Relaxed structures from a DFT study of S on O's site in BaTiO3 (P4mm)

They can include metastable forms and reference structures, such as a clean host or a free molecule. Learned potentials proposed many of the starting structures, and made any amorphous part.

A periodic cell (Ba12O35STi12), relaxed in r2SCAN:
60
Lattice="-3.972 -7.944 -4.1134 3.972 -7.944 4.1134 -7.944 3.972 4.1134" pbc="T T T"
Ti -5.934 -5.967 -2.146
O -1.97 -11.91 -2.016
O -3.942 -9.924 -2.029
O -5.946 -7.933 -2.017
O -7.935 -5.956 -2.032
O -1.972 -7.954 -1.887
O -3.978 -5.951 -1.894
O -1.974 -3.956 -1.883
Ti -2.006 -5.97 -1.785
Ba -0.07 -11.853 -0.03
Ba -3.99 -7.958 0.004
Ba 0.027 -7.978 0.028
Ba -7.88 -4.04 -0.021
Ba -4.013 -3.941 0.032
Ba -0.077 -0.074 -0.03
O -1.938 -13.897 0.113
O -1.969 -9.921 0.107
O -5.953 -5.955 0.106
O -1.975 -5.959 0.126
O -9.913 -5.903 0.1
O -6 -1.979 0.126
O -1.996 -1.991 0.111
Ti -6.002 -9.932 1.823
O -3.947 -9.934 1.99
Ti -2.046 -9.93 1.961
O -5.956 -7.939 1.995
Ti -5.98 -5.991 1.956
Ti -9.956 -5.924 1.971
Ti -6.027 -1.982 1.992
Ti -2.042 -1.989 1.986
O -1.97 -11.904 2.11
O 0.026 -9.93 2.114
O -1.973 -7.943 2.122
O 1.996 -7.921 2.106
O -7.921 -5.952 2.1
O -3.954 -5.962 2.106
Ti -1.978 -5.951 2.095
O -0.003 -5.958 2.102
O -5.952 -3.969 2.116
O -1.979 -3.985 2.105
O -3.955 -1.98 2.098
O -5.949 0.008 2.099
O -7.928 -1.981 2.215
Ba 0.001 -7.956 4.1
Ba -3.923 -7.884 4.11
Ba -4.02 -3.995 4.077
Ba 0.029 -3.979 4.07
O -1.98 -1.992 4.08
Ba -7.917 0.033 4.137
Ba -4.008 0.024 4.064
S -5.957 -9.941 4.151
O -5.954 -6.006 4.244
O -1.959 -5.96 4.16
O -5.967 -1.979 4.203
Ti -6.001 -6.018 6.108
Ti -1.988 -5.923 6.074
O -1.974 -3.99 6.082
Ti -5.945 -2 6.053
O -3.97 -1.987 6.079
O -3.933 -5.957 6.204

A periodic cell (Ba12O35STi12, charge +2), relaxed in r2SCAN:
60
Lattice="-3.972 -7.944 -4.1134 3.972 -7.944 4.1134 -7.944 3.972 4.1134" pbc="T T T"
O -3.422 -5.957 -2.744
Ti -6.159 -5.957 -2.187
O -1.993 -11.882 -2.021
O -3.957 -9.897 -2.019
O -5.892 -7.877 -2.011
O -7.959 -5.944 -2.034
O -1.896 -7.957 -1.84
O -1.909 -3.969 -1.831
Ti -1.718 -5.975 -1.663
Ba -0.138 -11.776 -0.091
Ba -3.971 -7.965 0.008
O -5.888 -5.95 0.044
Ba -7.894 -4.013 0.008
Ba -3.978 -3.952 0.028
O -2.021 -13.887 0.087
Ba 0.071 -8.017 0.072
O -2.03 -5.968 0.143
O -9.933 -5.881 0.089
Ba 0.069 -3.923 0.076
O -5.975 -1.988 0.13
O -2.011 -1.994 0.135
O -2.044 -9.922 0.191
Ti -6.037 -9.931 1.811
Ti -5.953 -5.993 1.913
Ti -9.942 -5.896 1.943
Ti 1.92 -10.018 1.99
Ti -2.036 -9.925 2.026
O -5.965 -7.94 2.002
Ti -5.894 -1.984 1.986
Ti -1.987 -1.992 1.983
O -1.931 -11.967 2.128
O -0.009 -9.963 2.132
O -1.995 -7.959 2.144
O 1.969 -7.948 2.104
O -3.964 -5.969 2.117
O -0.032 -5.957 2.099
O -7.914 -5.944 2.054
O -5.935 -3.967 2.103
O -1.985 -3.966 2.117
O -3.959 -1.962 2.106
O -5.947 0.024 2.1
O -4.049 -9.951 2.179
Ti -1.983 -5.954 2.15
O -7.855 -1.986 2.244
Ba 3.827 -8.064 4.026
Ba -0.012 -7.964 4.084
Ba -3.954 -7.906 4.118
Ba -4.04 -3.992 4.081
Ba -0.004 -3.95 4.071
O -1.994 -1.975 4.111
Ba -4.013 0.025 4.082
O -1.992 -5.962 4.157
O -5.956 -1.978 4.232
S -6.156 -9.929 4.319
O -5.973 -6.032 4.262
Ti -2.088 -5.926 6.078
O -2.011 -3.992 6.107
Ti -5.967 -1.998 6.073
O -3.987 -1.985 6.141
O -3.954 -5.971 6.19

A periodic cell (Ba12O35STi12, charge +4), relaxed in r2SCAN:
60
Lattice="-3.972 -7.944 -4.1134 3.972 -7.944 4.1134 -7.944 3.972 4.1134" pbc="T T T"
O -3.385 -5.96 -2.826
Ti -6.167 -5.959 -2.193
O -2.008 -11.862 -2.047
O -3.952 -9.891 -2.031
O -5.872 -7.879 -2.007
O -7.962 -5.943 -2.032
O -1.936 -7.909 -1.918
O -1.932 -4.014 -1.915
Ti -1.698 -5.97 -1.645
Ba -0.2 -11.739 -0.096
Ba -3.964 -11.89 -0.028
O -5.957 -9.917 -0.002
Ba -3.972 -7.96 0.031
Ba -7.85 -4.024 -0.006
Ba -3.979 -3.959 0.039
O -2.014 -13.892 0.088
Ba 0.034 -8.015 0.076
O -5.896 -5.975 0.091
O -2.02 -5.964 0.14
O -9.938 -5.889 0.061
Ba 0.046 -3.928 0.07
O -5.964 -1.989 0.143
O -2.015 -2.015 0.13
O -2.055 -9.901 0.204
Ti -6.029 -9.941 1.796
Ti -9.958 -5.908 1.91
Ti -2.055 -9.924 2.033
Ti -5.94 -5.954 1.953
Ti -5.883 -1.977 1.987
Ti -1.991 -1.99 1.986
O -1.907 -11.979 2.14
O 0.003 -9.968 2.126
O -5.969 -7.973 2.09
O 1.961 -7.968 2.072
O -3.963 -5.971 2.126
O -0.026 -5.953 2.102
O -7.946 -5.927 2.059
O -5.936 -3.989 2.117
O -1.974 -3.964 2.124
O -3.961 -1.964 2.112
O -5.949 0.031 2.11
O -4.039 -9.949 2.192
O -1.982 -7.947 2.157
Ti -1.969 -5.955 2.164
O -7.848 -1.996 2.243
Ba 3.786 -8.094 4.002
Ba -0.007 -7.964 4.092
Ba -3.915 -7.896 4.118
Ba -4.015 -3.992 4.086
Ba -3.987 0.028 4.081
O -5.979 -6.024 4.239
O -1.988 -5.939 4.177
O -5.957 -1.98 4.229
S -6.162 -9.927 4.314
Ti -6.043 -6.03 6.077
Ti -2.081 -5.969 6.106
Ti -5.966 -2.003 6.062
O -4 -1.979 6.144
O -3.955 -5.983 6.185
O -2.011 -3.957 6.179

A periodic cell (Ba12O35STi12, charge +1, atomic moments summing to 0.7 μB), relaxed in r2SCAN:
60
Lattice="-3.972 -7.944 -4.1134 3.972 -7.944 4.1134 -7.944 3.972 4.1134" pbc="T T T"
Ti -5.979 -5.973 -2.155
O -1.963 -11.889 -2.025
O -3.922 -9.915 -2.033
O -5.934 -7.939 -2.022
O -1.967 -7.899 -1.979
O -7.899 -5.948 -2.018
O -3.955 -5.943 -1.873
O -1.965 -3.986 -1.947
Ti -2.069 -5.946 -1.733
Ba -0.1 -11.85 -0.02
Ba -4.003 -7.961 0.013
Ba 0.007 -7.966 0.021
Ba -7.851 -4.048 -0.019
Ba -4.028 -3.932 0.039
Ba 0.012 -3.945 0.023
O -1.932 -13.899 0.114
O -1.97 -9.901 0.095
O -1.968 -5.959 0.138
O -9.909 -5.914 0.083
O -5.992 -1.979 0.132
O -1.986 -2.003 0.095
O -5.945 -5.984 0.15
Ti -6.031 -9.955 1.794
O -5.935 -11.904 2.043
O -3.928 -9.936 2.003
Ti -2.065 -9.927 1.963
Ti -9.982 -5.951 1.958
Ti -6.007 -5.977 1.996
Ti -6.044 -1.987 1.999
Ti -2.058 -1.994 1.979
O -1.955 -11.908 2.11
O 0.043 -9.937 2.108
O -5.941 -7.984 2.094
O -1.955 -7.934 2.129
O 2.003 -7.945 2.097
O -7.912 -5.953 2.108
O -3.922 -5.968 2.126
Ti -2.016 -5.951 2.109
O 0.04 -5.956 2.109
O -5.942 -3.986 2.124
O -1.963 -3.985 2.104
O -3.94 -1.984 2.1
O -5.929 0.03 2.105
O -7.894 -1.972 2.215
Ba -0.007 -7.956 4.101
Ba 3.874 -8.016 4.087
Ba -3.895 -7.878 4.124
Ba -4.019 -3.991 4.081
Ba 0.021 -3.983 4.075
O -1.973 -1.993 4.076
Ba -4.001 0.016 4.069
S -5.937 -9.938 4.164
O -5.95 -5.998 4.232
O -1.956 -5.942 4.181
O -5.957 -1.979 4.208
Ti -6.027 -5.984 6.095
Ti -2.014 -5.953 6.11
Ti -5.984 -2.002 6.05
O -3.958 -1.991 6.089
O -3.913 -5.956 6.205

A periodic cell (Ba12O35STi12, charge +3, atomic moments summing to 0.8 μB), relaxed in r2SCAN:
60
Lattice="-3.972 -7.944 -4.1134 3.972 -7.944 4.1134 -7.944 3.972 4.1134" pbc="T T T"
O -3.38 -5.952 -2.832
Ti -6.169 -5.959 -2.194
O -2.004 -11.861 -2.039
O -3.953 -9.889 -2.028
O -5.879 -7.873 -2.015
O -7.962 -5.941 -2.033
O -1.928 -7.905 -1.902
O -1.928 -4.011 -1.892
Ti -1.691 -5.972 -1.638
Ba -0.18 -11.743 -0.116
O -5.962 -9.917 -0.004
Ba -3.973 -7.963 0.027
Ba -7.861 -4.024 0.006
Ba -3.98 -3.953 0.037
O -2.015 -13.887 0.086
Ba 0.06 -8.018 0.074
O -5.894 -5.969 0.075
O -2.02 -5.967 0.147
O -9.938 -5.886 0.069
Ba 0.061 -3.926 0.08
O -5.971 -1.989 0.142
O -2.015 -2.013 0.129
O -2.051 -9.902 0.197
Ti -6.041 -9.94 1.798
Ti -5.949 -5.975 1.942
Ti -9.956 -5.906 1.918
Ti -2.043 -9.919 2.032
Ti -5.881 -1.985 1.992
Ti -1.987 -1.992 1.984
O -1.913 -11.978 2.131
O -0.005 -9.97 2.126
O -5.972 -7.971 2.077
O 1.959 -7.96 2.087
O -3.962 -5.973 2.124
O -0.028 -5.954 2.106
O -7.93 -5.927 2.055
O -5.929 -3.977 2.111
O -1.982 -3.966 2.121
O -3.954 -1.959 2.108
O -5.943 0.031 2.105
O -4.043 -9.954 2.189
O -1.987 -7.955 2.155
Ti -1.977 -5.947 2.164
O -7.845 -1.988 2.256
Ba 3.792 -8.093 3.999
Ba -0.011 -7.967 4.082
Ba -3.924 -7.896 4.115
Ba -4.032 -3.993 4.086
Ba 0 -3.946 4.074
Ba -4.005 0.025 4.088
O -5.977 -6.03 4.247
O -1.99 -5.944 4.176
O -5.954 -1.977 4.231
S -6.161 -9.928 4.317
Ti -6.038 -6.045 6.083
Ti -2.082 -5.95 6.102
Ti -5.973 -2.007 6.064
O -3.993 -1.984 6.148
O -3.957 -5.984 6.188
O -2.016 -3.965 6.175

A periodic cell (Ba12O35STi12), relaxed in r2SCAN:
60
Lattice="-3.972 -7.944 -4.1134 3.972 -7.944 4.1134 -7.944 3.972 4.1134" pbc="T T T"
Ti -5.943 -5.953 -2.153
O -5.901 -7.947 -1.989
S -1.975 -7.945 -1.977
O -7.923 -5.962 -2.01
O -3.971 -5.833 -2.028
O -1.981 -3.867 -1.962
Ba -7.915 -3.972 -0.075
Ba -4.001 -3.944 0.006
O -1.981 -13.922 0.116
O -1.995 -10.005 0.131
O -5.95 -9.943 0.127
Ba -4.043 -7.942 0.063
Ba 0.052 -7.941 0.06
O -5.958 -5.952 0.111
O -1.993 -5.873 0.128
O -5.959 -1.983 0.108
O -1.982 -1.969 0.113
Ti -9.943 -6.205 1.901
Ti -2.001 -5.944 1.948
Ti -9.952 -1.74 1.907
Ti -5.968 -9.927 1.983
Ti -1.997 -9.941 1.95
Ti -6 -5.959 1.961
Ti -5.995 -1.977 1.954
Ti -1.971 -2.001 1.956
O -1.989 -11.91 2.118
O -7.944 -9.951 2.101
O -3.97 -9.928 2.111
O 0.011 -9.907 2.1
O -5.946 -7.949 2.101
O -1.99 -7.935 2.091
O 1.992 -7.944 2.123
O -7.938 -6.078 2.079
O -3.982 -5.952 2.103
O 0.008 -5.975 2.099
O -6.004 -3.969 2.109
O -2.002 -3.975 2.131
O -0.003 -2.113 2.081
O -3.962 -1.99 2.098
O -7.928 -1.864 2.079
O -5.926 0.006 2.09
O -5.943 -11.918 2.157
O 1.99 -4.077 2.154
Ba -3.937 -0.04 4.044
Ba -7.963 -7.927 4.077
Ba -3.941 -7.905 4.052
Ba -0.017 -7.945 4.105
Ba -3.959 -3.971 4.067
Ba -0.027 -3.999 4.116
Ba -7.961 -0.015 4.078
O -5.959 -9.794 4.189
O -5.959 -5.94 4.22
O -1.981 -5.948 4.24
O -5.954 -1.997 4.223
O -5.953 1.848 4.182
Ti -1.989 -5.976 6.091
Ti -5.962 -5.91 6.067
Ti -5.96 -2.036 6.069
O -3.967 -5.946 6.213
Ba -3.998 -3.977 8.167

A periodic cell (Ba12O35STi12, charge +2), relaxed in r2SCAN:
60
Lattice="-3.972 -7.944 -4.1134 3.972 -7.944 4.1134 -7.944 3.972 4.1134" pbc="T T T"
Ti -6.146 -5.993 -2.113
O -1.985 -11.978 -1.988
O -5.949 -7.949 -1.959
O -3.446 -6.608 -1.987
O -7.942 -5.94 -2.012
S -2.217 -7.773 -1.934
Ba -7.917 -3.968 -0.062
Ba 0.025 -7.908 0.034
Ba -3.957 -3.972 0.002
O -2.003 -9.999 0.139
O -5.959 -5.943 0.079
O -5.919 -1.99 0.09
O -1.99 -1.969 0.125
O -1.935 -13.931 0.167
O -5.971 -9.943 0.158
Ba -4.099 -8.006 0.2
O -1.93 -5.856 0.159
Ti -9.656 -1.642 1.817
Ti -9.981 -6.186 1.911
Ti -5.875 -1.981 1.92
Ti -6.02 -9.985 2.003
Ti -2.004 -9.936 1.955
Ti -5.96 -5.928 1.957
Ti -1.962 -5.911 1.954
Ti -1.963 -1.972 1.963
O -1.854 -12.01 2.136
O 1.908 -11.81 2.123
O -3.937 -9.968 2.125
O -7.944 -9.936 2.125
O 0.02 -9.893 2.086
O -6.028 -7.859 2.106
O -1.981 -7.941 2.084
O 1.984 -7.938 2.093
O 0.027 -5.959 2.138
O -4.009 -5.921 2.083
O -8.085 -5.834 2.096
O -1.983 -3.966 2.142
O -5.988 -3.936 2.097
O -0.013 -2.053 2.106
O -3.963 -1.992 2.103
O -7.858 -1.85 2.059
O -5.914 0.018 2.086
O -5.972 -11.903 2.159
Ba -3.898 -7.859 3.982
O -5.878 -9.761 4.136
Ba -7.981 -7.918 4.064
Ba -0.02 -7.941 4.077
Ba -3.968 -3.962 4.062
Ba -0.04 -3.982 4.122
Ba -7.952 0.013 4.104
Ba -3.965 -0.037 4.095
O -5.982 -5.926 4.194
O -1.985 -5.936 4.246
O -5.956 -1.98 4.243
O -5.986 1.899 4.188
Ti -6.03 -5.885 6.026
Ti -2.087 -6.004 6.087
Ti -5.98 -2.028 6.068
O -3.983 -5.981 6.182
Ba -4.051 -4.011 8.1

A periodic cell (Ba12O35STi12, charge +4), relaxed in r2SCAN:
60
Lattice="-3.972 -7.944 -4.1134 3.972 -7.944 4.1134 -7.944 3.972 4.1134" pbc="T T T"
Ti -6.035 -6.098 -2.284
O -5.941 -7.947 -2.052
O -1.964 -11.934 -2.031
O -3.907 -9.858 -2.017
O -4.077 -5.958 -1.946
Ti -2.377 -5.572 -1.612
Ba -7.747 -4.138 -0.447
O -1.962 -13.937 0.024
O -5.972 -9.916 0.021
O -1.973 -9.839 -0.003
Ba 0.011 -3.955 0.035
Ba -4.056 -7.942 0.067
Ba -4.119 -3.85 0.105
O -1.979 -1.99 0.106
Ba 0.032 -7.974 0.179
O -5.964 -5.993 0.168
O -9.886 -5.882 0.164
O -2.095 -5.884 0.151
O -6.027 -1.989 0.169
S -9.042 -3.208 1.701
Ti -5.998 -9.932 1.819
Ti -2.021 -9.959 1.863
Ti -1.919 -2.028 1.941
O -1.915 -11.869 1.952
O -3.947 -9.949 2.035
Ti -9.896 -6.167 2.001
Ti -6.042 -5.897 1.996
Ti -5.847 -1.951 2.005
O 1.967 -11.807 2.124
O -7.883 -9.969 2.124
O -0.004 -9.885 2.099
O -2.004 -7.901 2.087
O 2 -7.944 2.101
Ti -2.1 -5.995 2.148
O 0.042 -5.957 2.097
O -6.009 -3.986 2.128
O -1.966 -3.933 2.117
O -3.991 -1.98 2.086
O -6.033 -0.037 2.139
O -5.939 -8.038 2.159
O -7.959 -5.978 2.16
O -3.969 -5.946 2.155
O -8.046 -2.091 2.242
Ba -0.025 -4.003 4.047
Ba -7.947 -7.966 4.069
Ba -4.008 -7.994 4.093
Ba -0.047 -7.976 4.076
Ba -3.994 -3.966 4.086
Ba -3.967 -0.003 4.064
O -5.97 -5.952 4.249
O -2.025 -5.995 4.159
O -5.956 -1.999 4.224
O -5.78 -10.322 4.644
Ti -2.078 -5.953 6.045
O 0.011 -6.047 6.097
Ti -6.008 -5.898 6.084
Ti -6 -2.05 6.08
O -3.954 -5.958 6.211
O -1.962 -4.024 6.154
Ba -3.995 -4.024 8.148

A periodic cell (Ba12O35STi12, charge +1, atomic moments summing to 0.8 μB), relaxed in r2SCAN:
60
Lattice="-3.972 -7.944 -4.1134 3.972 -7.944 4.1134 -7.944 3.972 4.1134" pbc="T T T"
Ti -5.972 -5.965 -2.159
O -3.931 -9.989 -2.027
O -5.903 -7.957 -1.986
S -1.982 -7.938 -1.958
O -7.907 -5.973 -2.014
O -3.916 -5.92 -2.022
O -1.975 -3.86 -1.975
Ba -7.903 -3.977 -0.104
Ba -3.987 -3.954 -0.004
O -1.969 -13.924 0.114
O -1.989 -9.996 0.144
O -5.945 -9.934 0.129
Ba -4.051 -7.943 0.098
Ba 0.054 -7.933 0.089
O -5.955 -5.942 0.116
O -5.958 -1.992 0.113
O -1.972 -1.969 0.121
O -1.985 -5.878 0.154
Ti -9.953 -6.234 1.884
Ti -9.934 -1.706 1.878
Ti -5.994 -9.963 1.983
Ti -2.009 -9.925 1.955
Ti -5.984 -5.958 1.96
Ti -2.003 -5.933 1.962
Ti -5.968 -2.011 1.95
Ti -1.985 -1.984 1.957
O -5.941 -11.898 2.148
O -1.95 -11.94 2.121
O -7.93 -9.939 2.098
O -3.953 -9.922 2.113
O 0.03 -9.905 2.109
O -5.969 -7.897 2.097
O -1.978 -7.936 2.099
O 2.006 -7.941 2.122
O -7.979 -5.98 2.082
O 0.027 -5.97 2.113
O -3.977 -5.932 2.11
O 2.003 -4.076 2.141
O -1.965 -3.956 2.136
O -5.993 -3.948 2.116
O -3.964 -1.989 2.094
O -7.967 -1.93 2.079
O -5.953 -0.002 2.09
Ba -3.936 -7.902 4.044
Ba -3.935 -0.045 4.046
Ba -7.972 -7.917 4.079
Ba -0.019 -7.945 4.105
Ba -3.955 -3.969 4.071
Ba -0.024 -3.991 4.124
Ba -7.969 -0.023 4.074
O -5.951 -9.789 4.169
O -5.96 -5.931 4.224
O -1.976 -5.947 4.24
O -5.954 -1.993 4.228
O -5.951 1.855 4.175
Ti -2.015 -6.006 6.086
Ti -5.981 -5.899 6.065
Ti -5.979 -2.039 6.072
O -3.953 -5.943 6.209
Ba -4.004 -3.973 8.149

A periodic cell (Ba12O35STi12, charge +3, atomic moments summing to 0.8 μB), relaxed in r2SCAN:
60
Lattice="-3.972 -7.944 -4.1134 3.972 -7.944 4.1134 -7.944 3.972 4.1134" pbc="T T T"
Ti -6.167 -5.991 -2.109
O -1.986 -11.985 -1.977
O -5.951 -7.947 -1.959
O -3.425 -6.672 -1.985
O -7.959 -5.933 -2.01
S -2.236 -7.755 -1.894
Ba -7.901 -3.966 -0.057
Ba -3.965 -3.958 -0.001
O -2.005 -9.966 0.098
O -5.958 -5.942 0.073
O -1.929 -5.916 0.07
O -5.914 -1.972 0.084
O -1.99 -1.964 0.124
O -1.936 -13.934 0.177
O -5.987 -9.955 0.166
Ba -4.143 -8.028 0.226
O -9.969 -5.958 0.157
Ti -2.005 -9.929 1.949
Ti -1.957 -5.922 1.923
Ti -5.858 -1.982 1.918
Ti -9.618 -1.615 1.856
Ti -6.029 -10.009 2.009
Ti -9.974 -6.21 2.003
Ti -5.958 -5.93 1.96
Ti -1.964 -1.956 1.957
O -1.872 -11.991 2.122
O 1.913 -11.802 2.126
O -3.932 -9.966 2.122
O -7.949 -9.939 2.135
O 0.019 -9.893 2.069
O -6.03 -7.857 2.117
O -1.985 -7.943 2.06
O 1.979 -7.936 2.082
O 0.013 -5.964 2.113
O -4.005 -5.929 2.059
O -8.078 -5.833 2.118
O -1.981 -3.998 2.088
O -5.981 -3.922 2.089
O -3.955 -1.986 2.1
O -0.021 -2.041 2.133
O -7.842 -1.838 2.068
O -5.914 0.041 2.11
O -5.972 -11.903 2.158
Ba -3.899 -7.86 3.974
Ba -3.961 -3.967 4.04
Ba -7.97 -7.928 4.078
Ba -0.023 -7.939 4.066
Ba -0.052 -3.993 4.121
Ba -7.879 -3.945 4.145
Ba -7.933 0.036 4.119
Ba -3.975 -0.023 4.104
O -5.882 -9.807 4.184
O -5.971 -5.925 4.186
O -1.992 -5.941 4.224
O -5.948 -1.975 4.244
Ti -6.025 -5.885 6.016
Ti -2.09 -6.004 6.061
Ti -5.975 -2.035 6.062
O -3.984 -5.976 6.178
Ba -4.073 -4.026 8.07

A periodic cell (Ba26O77STi26), relaxed in r2SCAN:
130
Lattice="11.9159 3.972 0 0 11.9159 -4.1134 3.972 0 12.3402" pbc="T T T"
Ti 9.908 9.939 -2.158
Ti 1.964 9.936 -2.12
Ti 5.949 9.923 -2.128
Ti 9.892 13.89 -2.129
O 1.98 7.943 -1.99
O 5.958 7.938 -1.991
O 3.972 9.923 -1.987
O 7.942 9.924 -1.993
O 11.906 9.933 -2.008
O 5.953 11.905 -1.988
O 9.918 11.909 -1.992
O 7.939 13.899 -1.986
O 11.904 13.897 -1.989
O 1.976 11.9 -1.861
Ba 4.033 4.039 -0.017
Ba 7.93 3.966 -0.014
Ba 3.958 7.932 -0.014
Ba 7.943 7.932 -0.018
Ba 11.838 8.007 -0.023
Ba 3.987 11.883 0.034
Ba 7.929 11.912 -0.018
Ba 11.912 11.904 -0.017
S 1.975 1.984 0.051
O 5.91 1.987 0.143
O 1.978 5.915 0.137
O 5.975 5.972 0.128
O 9.96 5.952 0.127
O 1.977 9.903 0.139
O 5.958 9.908 0.122
O 9.905 9.942 0.125
O 9.92 13.889 0.125
Ti 5.907 1.987 1.999
Ti 1.974 5.917 1.986
Ti 5.959 5.963 1.978
Ti 9.931 5.95 1.982
Ti 1.969 9.892 1.975
Ti 5.951 9.914 1.971
Ti 9.911 9.927 1.969
Ti 9.913 13.888 1.975
O 5.957 3.98 2.123
O 9.922 3.968 2.123
O 3.977 5.959 2.12
O 7.949 5.958 2.121
O 1.978 7.937 2.128
O 5.96 7.939 2.12
O 9.924 7.945 2.118
O 3.967 9.914 2.117
O 7.939 9.92 2.118
O 11.904 9.928 2.117
O 5.952 11.902 2.102
O 9.92 11.91 2.12
O 11.909 13.89 2.116
O 3.982 1.984 2.242
O 1.977 3.99 2.245
O 11.894 5.954 2.245
Ti 1.952 1.966 2.329
Ba 3.986 3.996 4.143
Ba 7.932 3.97 4.096
Ba 3.962 7.935 4.097
Ba 7.939 7.938 4.098
Ba 11.88 7.966 4.145
Ba 3.954 11.889 4.074
Ba 7.94 11.901 4.071
Ba 11.905 11.908 4.093
O 5.964 1.985 4.238
Ba 11.875 3.935 4.151
O 5.958 5.972 4.238
O 5.951 9.899 4.207
O 9.919 9.93 4.238
O 9.946 13.896 4.21
O 13.887 13.892 4.233
O 1.97 1.985 4.262
O 9.905 5.957 4.255
O 13.89 9.945 4.256
Ti 5.952 1.984 6.089
Ti 5.948 5.978 6.087
Ti 9.908 5.958 6.09
Ti 5.939 9.944 6.05
Ti 9.916 9.928 6.081
Ti 13.883 9.941 6.09
O 5.949 11.9 6.101
Ti 9.889 13.9 6.055
Ti 13.868 13.888 6.074
O 3.945 1.984 6.222
O 7.945 1.982 6.219
O 5.953 3.985 6.218
O 9.92 3.97 6.234
O 13.886 3.973 6.239
Ti 13.883 5.948 6.191
O 3.962 5.971 6.233
O 7.937 5.968 6.238
O 11.908 5.957 6.236
O 9.92 7.948 6.238
O 13.886 7.94 6.24
O 5.952 7.952 6.231
O 3.961 9.926 6.221
O 7.938 9.929 6.224
O 11.905 9.936 6.236
O 9.924 11.914 6.228
O 13.888 11.919 6.238
O 11.912 13.901 6.229
O 5.95 1.985 8.202
Ba 3.956 3.996 8.186
Ba 7.942 3.985 8.183
Ba 11.895 3.957 8.212
Ba 3.965 7.958 8.212
Ba 7.927 7.959 8.214
Ba 11.895 7.955 8.212
Ba 7.997 11.846 8.218
Ba 11.89 11.928 8.215
Ba 15.808 15.816 8.212
O 5.95 5.993 8.324
O 9.925 5.964 8.345
O 13.866 5.954 8.296
O 13.886 9.941 8.344
O 9.936 9.913 8.362
O 5.947 9.968 8.371
O 13.871 13.885 8.36
Ti 5.93 1.986 10.046
O 3.948 1.985 10.203
O 7.958 1.987 10.215
O 5.951 3.988 10.213
Ti 5.948 5.949 10.165
Ti 9.928 5.965 10.184
Ti 13.898 5.953 10.173
O 9.931 3.977 10.335
O 13.889 3.977 10.33
O 7.943 5.963 10.333
O 11.921 5.958 10.331
O 13.891 7.938 10.326

A periodic cell (Ba26O77STi26, charge +2), relaxed in r2SCAN:
130
Lattice="11.9159 3.972 0 0 11.9159 -4.1134 3.972 0 12.3402" pbc="T T T"
Ti 9.898 9.924 -2.186
Ti 2.007 9.901 -2.125
Ti 5.956 9.937 -2.144
Ti 9.953 13.857 -2.134
O 5.953 7.931 -2.003
O 1.987 7.965 -1.998
O 3.985 9.919 -1.986
O 7.941 9.941 -2.009
O 11.9 9.976 -2.04
O 5.976 11.907 -1.988
O 9.918 11.948 -1.999
O 7.961 13.938 -1.98
O 11.913 13.921 -1.994
O 2.072 11.917 -1.818
Ba 7.913 3.955 -0.052
Ba 11.778 8.104 -0.094
Ba 4.014 4.027 -0.015
O 9.888 5.959 0.037
Ba 3.956 7.921 -0.021
Ba 7.907 7.96 -0.048
Ba 7.943 11.907 -0.007
Ba 11.919 11.898 -0.019
O 5.941 1.98 0.149
O 1.981 5.912 0.133
O 5.956 5.959 0.123
O 1.984 9.905 0.149
O 5.97 9.905 0.139
O 9.896 9.953 0.129
Ba 4.051 11.833 0.097
O 9.932 13.897 0.12
S 1.788 2.008 0.202
O 12.463 5.973 1.367
Ti 9.737 5.958 1.919
Ti 6.042 1.992 1.994
Ti 1.942 5.863 1.991
Ti 5.869 5.961 1.97
Ti 1.974 9.832 1.988
Ti 5.947 9.904 1.993
Ti 9.891 9.968 1.98
Ti 9.927 13.926 1.965
O 5.97 3.977 2.121
O 10.011 4.053 2.101
O 3.996 5.978 2.117
O 7.946 5.955 2.085
O 5.978 7.934 2.124
O 10.014 7.864 2.097
O 1.985 7.958 2.126
O 3.985 9.917 2.13
O 7.98 9.89 2.132
O 11.934 9.912 2.119
O 5.975 11.89 2.124
O 9.934 11.89 2.121
O 7.95 13.892 2.111
O 11.904 13.9 2.117
O 4.065 1.979 2.265
O 2.072 4.007 2.263
Ti 2.257 1.896 2.458
Ba 11.914 3.921 4.147
Ba 7.957 3.983 4.11
Ba 3.973 7.926 4.104
Ba 7.953 7.942 4.103
Ba 11.916 7.968 4.128
Ba 3.961 11.875 4.089
Ba 7.949 11.908 4.089
Ba 11.902 11.902 4.093
O 5.992 1.982 4.243
Ba 4.033 4.018 4.193
O 5.973 5.963 4.231
O 9.999 5.954 4.167
O 5.967 9.896 4.213
O 9.926 9.92 4.227
O 13.897 9.957 4.244
O 13.874 13.893 4.214
O 1.922 2.003 4.254
O 9.879 13.894 4.251
Ti 9.965 5.983 6.047
Ti 6.001 2 6.083
Ti 5.989 6 6.085
Ti 9.944 9.941 6.073
Ti 13.906 9.889 6.082
Ti 5.986 9.957 6.05
O 5.903 11.884 6.134
Ti 13.91 13.834 6.05
Ti 9.953 13.905 6.088
O 3.935 1.987 6.211
O 5.964 3.958 6.229
O 9.927 3.953 6.21
O 13.887 4.007 6.236
O 3.968 5.974 6.225
O 7.958 5.952 6.196
O 11.886 5.959 6.228
O 5.962 7.933 6.23
O 9.92 7.932 6.207
O 13.882 7.986 6.23
O 3.931 9.897 6.191
O 7.924 9.926 6.222
O 11.886 9.934 6.213
O 9.889 11.908 6.233
O 13.862 11.945 6.227
O 11.854 13.897 6.217
Ti 13.925 5.89 6.291
Ba 15.773 15.731 8.147
O 5.944 1.979 8.233
Ba 3.953 4.003 8.186
Ba 7.958 3.995 8.19
Ba 11.887 3.956 8.221
Ba 3.978 7.935 8.197
Ba 7.946 7.947 8.199
Ba 11.895 7.947 8.207
Ba 7.989 11.854 8.226
Ba 11.905 11.91 8.2
O 5.966 5.983 8.32
O 9.916 5.955 8.335
O 13.866 5.962 8.258
O 13.878 9.959 8.322
O 9.925 9.919 8.35
O 5.955 9.969 8.373
O 13.862 13.888 8.358
Ti 5.92 1.999 10.036
O 3.905 1.988 10.241
O 5.905 3.984 10.229
Ti 5.958 5.939 10.161
Ti 13.892 5.925 10.237
Ti 9.927 5.98 10.174
O 9.891 3.949 10.341
O 13.862 3.99 10.305
O 7.926 5.953 10.332
O 11.895 5.954 10.308
O 13.87 7.972 10.295
O 7.795 1.978 10.422
